Relaxed structures: Ga4As3Sb

One point defect at a time was put into Ga4As3Sb: Sb vacancy; As-on-Sb antisite. The perfect cell has 32 atoms. Its lattice was held, and the atoms relaxed.

Ga4As3Sb (R3m), relaxed in PBE (GPAW):
{"group": "R3m", "cell": {"a": 4.163, "c": 40.747}, "sites": [["As", "3a", 0, 0, 0.1898], ["As", "3a", 0, 0, 0.6851], ["As", "3a", 0, 0, 0.9375], ["Ga", "3a", 0, 0, 0.2512], ["Ga", "3a", 0, 0, 0.5035], ["Ga", "3a", 0, 0, 0.7463], ["Ga", "3a", 0, 0, 0.9989], ["Sb", "3a", 0, 0, 0.4377]]}

Ga4As3Sb (R3m), relaxed in TPSS (VASP):
{"group": "R3m", "cell": {"a": 4.128, "c": 40.398}, "sites": [["As", "3a", 0, 0, 0.0625], ["As", "3a", 0, 0, 0.3149], ["As", "3a", 0, 0, 0.8101], ["Ga", "3a", 0, 0, 0.0011], ["Ga", "3a", 0, 0, 0.2539], ["Ga", "3a", 0, 0, 0.4964], ["Ga", "3a", 0, 0, 0.7487], ["Sb", "3a", 0, 0, 0.5624]]}

A neutral Sb vacancy in Ga4As3Sb (R3m), 32-atom cell, spin-polarized, relaxed in PBE (GPAW):
31
Lattice="8.3257 0 0 4.1629 -7.2103 0 0 -4.8069 -13.5822" pbc="T T T"
Ga 4.195 -4.827 -13.555
As 6.227 -10.807 -12.885
As 10.425 -10.785 -12.757
As 4.144 -7.243 -12.757
As 8.324 -7.211 -12.82
Ga 2.289 -3.726 -10.433
Ga 8.162 -7.117 -10.305
Ga 10.892 -10.482 -10.221
Ga 4.115 -7.799 -10.221
Sb 6.018 -5.88 -9.487
Sb 8.422 -9.567 -9.394
Sb 2.088 -6.117 -9.395
Ga 6.19 -5.979 -6.829
Ga 2.096 -5.959 -6.729
Ga 4.126 -2.443 -6.729
Ga 8.302 -2.391 -6.273
As 6.262 -8.363 -5.896
As 10.338 -8.373 -5.886
As 4.159 -4.806 -5.863
As 8.291 -4.848 -5.896
Ga 4.142 -4.796 -3.36
Ga 8.307 -4.808 -3.355
Ga 2.072 -1.187 -3.355
Ga 6.234 -1.197 -3.353
As 4.15 -7.2 -2.561
As 2.059 -3.594 -2.573
As 6.228 -3.601 -2.561
As 8.323 -7.21 -2.532
Ga 2.089 -3.611 -0.063
Ga 12.44 -7.22 -0.047
Ga 6.227 -3.561 -0.047

A neutral As-on-Sb antisite in Ga4As3Sb (R3m), 32-atom cell, relaxed in PBE (GPAW):
{"group": "R3m", "cell": {"a": 8.326, "c": 40.747}, "sites": [["As", "3a", 0, 0, 0.1851], ["As", "3a", 0, 0, 0.4377], ["As", "3a", 0, 0, 0.6896], ["As", "3a", 0, 0, 0.9373], ["As", "9b", 0.0002, 0.5001, 0.4374], ["As", "9b", 0.0022, 0.5011, 0.6891], ["As", "9b", 0.1679, 0.3357, 0.5193], ["Ga", "3a", 0, 0, 0.0005], ["Ga", "3a", 0, 0, 0.2463], ["Ga", "3a", 0, 0, 0.4999], ["Ga", "3a", 0, 0, 0.751], ["Ga", "9b", 0.0005, 0.5002, 0.4989], ["Ga", "9b", 0.0009, 0.5004, 0.0033], ["Ga", "9b", 0.001, 0.5005, 0.7509], ["Ga", "9b", 0.173, 0.346, 0.5809], ["Sb", "9b", 0.1667, 0.3335, 0.271]]}

A neutral As-on-Sb antisite in Ga4As3Sb (R3m), 32-atom cell, relaxed in TPSS (VASP):
{"group": "R3m", "cell": {"a": 8.256, "c": 40.398}, "sites": [["As", "3a", 0, 0, 0.1852], ["As", "3a", 0, 0, 0.4376], ["As", "3a", 0, 0, 0.6897], ["As", "3a", 0, 0, 0.9372], ["As", "9b", 0.0002, 0.5001, 0.4375], ["As", "9b", 0.0022, 0.5011, 0.6892], ["As", "9b", 0.1679, 0.3358, 0.5192], ["Ga", "3a", 0, 0, 0.0004], ["Ga", "3a", 0, 0, 0.2462], ["Ga", "3a", 0, 0, 0.4998], ["Ga", "3a", 0, 0, 0.7511], ["Ga", "9b", 0.0004, 0.5002, 0.499], ["Ga", "9b", 0.0009, 0.5005, 0.0034], ["Ga", "9b", 0.0013, 0.5006, 0.751], ["Ga", "9b", 0.1734, 0.3467, 0.5807], ["Sb", "9b", 0.1668, 0.3337, 0.2709]]}
